Relaxed structures: CuFeTi2O6

In CuFeTi2O6, one Ti atom in 8 (site 2 of 2) was replaced by Ga or Ta. All runs used one cell of 40 atoms, in which the atoms and the lattice relaxed.

Ga substituting for Ti (site 2 of 2) in CuFeTi2O6 (R3), 1 in 8, spin-polarized, relaxed in PBEsol:
{"group": "R3", "cell": {"a": 10.073, "c": 13.793}, "sites": [["Cu", "3a", 0, 0, 0.3574], ["Cu", "9b", 0.166, 0.3342, 0.6992], ["Fe", "3a", 0, 0, 0.6453], ["Fe", "9b", 0.0045, 0.5029, 0.6468], ["Ga", "3a", 0, 0, 0.1466], ["O", "9b", 0.0004, 0.1589, 0.2458], ["O", "9b", 0.0026, 0.6589, 0.2442], ["O", "9b", 0.0074, 0.1769, 0.5785], ["O", "9b", 0.0234, 0.3473, 0.0859], ["O", "9b", 0.024, 0.843, 0.0841], ["O", "9b", 0.1545, 0.6759, 0.0858], ["O", "9b", 0.1579, 0.1422, 0.7509], ["O", "9b", 0.169, 0.4935, 0.5763], ["Ti", "3a", 0, 0, 0.8522], ["Ti", "9b", 0.0013, 0.5015, 0.1479], ["Ti", "9b", 0.0025, 0.5012, 0.8541]]}

Ta substituting for Ti (site 2 of 2) in CuFeTi2O6 (R3), 1 in 8, spin-polarized, relaxed in PBEsol:
{"group": "R3", "cell": {"a": 10.13, "c": 13.889}, "sites": [["Cu", "3a", 0, 0, 0.3863], ["Cu", "9b", 0.0035, 0.4985, 0.3667], ["Fe", "3a", 0, 0, 0.6482], ["Fe", "9b", 0.1668, 0.8328, 0.9796], ["O", "9b", 0.0018, 0.6612, 0.2421], ["O", "9b", 0.004, 0.1624, 0.2408], ["O", "9b", 0.0086, 0.1761, 0.5771], ["O", "9b", 0.0232, 0.8464, 0.0825], ["O", "9b", 0.0262, 0.3504, 0.0845], ["O", "9b", 0.1506, 0.6758, 0.0853], ["O", "9b", 0.1568, 0.1423, 0.7515], ["O", "9b", 0.1694, 0.4926, 0.5757], ["Ta", "3a", 0, 0, 0.1514], ["Ti", "3a", 0, 0, 0.8538], ["Ti", "9b", 0.1681, 0.3372, 0.4816], ["Ti", "9b", 0.1701, 0.8286, 0.1862]]}
